Hexagonal TiPd2Al from first principles

TiPd2Al was built from HfPd2Al (P63/mmc) by replacing Hf by Ti.

How was it computed?
The geometry is from r2SCAN (VASP, 450 eV cutoff) under symmetry constraints. Single-point runs followed with the hybrid HSE06 (VASP). Values from the machine-learned potential PET-OMAD-S follow a separate relaxation.

Computing times, on virtual CPUs of a shared AMD EPYC server
Method | k-points | One run
r2SCAN (VASP) | 10×10×4 | 4.9 min on 1 CPU
MS-B86bl (VASP) | 10×10×4 | 9.6 min on 1 CPU
HSE06 (VASP) | 8×8×4 | 12 min on 16 CPUs
PET-OMAD-S | n/a | under 1 s on 1 CPU
One run is the wall time to compute the 8-atom cell from scratch, at fixed geometry with those k-points, plus any analysis of its bands, orbitals and charges, which differs between methods. HSE06 (VASP) takes its exact exchange from every second k-point along each axis.

HSE06 tends to make a metal's bands too wide and its moments too large, so a GGA is often nearer to measurement. The density of states is a broadened average over interpolated bands, and can be 20% or more from the value at the Fermi level itself.

What does the calculation predict?
Property | Method and value
Formation energy (eV/atom) | r2SCAN gives −0.709, PET-OMAD-S gives −0.712
Volume per atom (Å³) | r2SCAN gives 15.81, PET-OMAD-S gives 15.55
Bulk modulus (GPa) | PET-OMAD-S gives 156
Density of states at E_F (states/eV per atom) | r2SCAN gives 0.68, HSE06 gives 0.46

It has no band gap in r2SCAN, and the states at the Fermi level are mainly Ti d and Pd p. It has none in HSE06 either.

What is known of its stability?
At 0 K, PET-OMAD-S finds no imaginary vibration in a supercell of 32 atoms.

Where are the atoms?
The crystal is hexagonal (P63/mmc). Its primitive cell in POSCAR format:
TiPd2Al
1.0
4.2069 0 0
-2.1034 3.6433 0
0 0 8.2528
Al Pd Ti
2 4 2
Direct
0 0 0
0 0 0.5
0.3333 0.6667 0.5866
0.6667 0.3333 0.4134
0.6667 0.3333 0.0866
0.3333 0.6667 0.9134
0.3333 0.6667 0.25
0.6667 0.3333 0.75